Relaxed structures: CoFe

Films of CoFe with (11-20) faces were cut to different thicknesses. Each has the bulk's composition, and bare surfaces. The in-plane lattice was held at the bulk's, and all atoms relaxed.

The (11-20) surface of CoFe (P-6m2), 6.1 Å film, relaxed in PBE (doubtful):
10
Lattice="3.9209 0 0 0 4.2559 0 0 0 17.9146" pbc="T T F"
Fe 1.96 0.761 6.645
Co 0 2.094 6.593
Fe 1.96 2.886 7.72
Co 0 4.207 7.707
Fe 1.96 0.695 8.957
Co 0 2.107 8.957
Fe 1.96 2.886 10.195
Co 0 4.207 10.207
Fe 1.96 0.761 11.269
Co 0 2.094 11.322
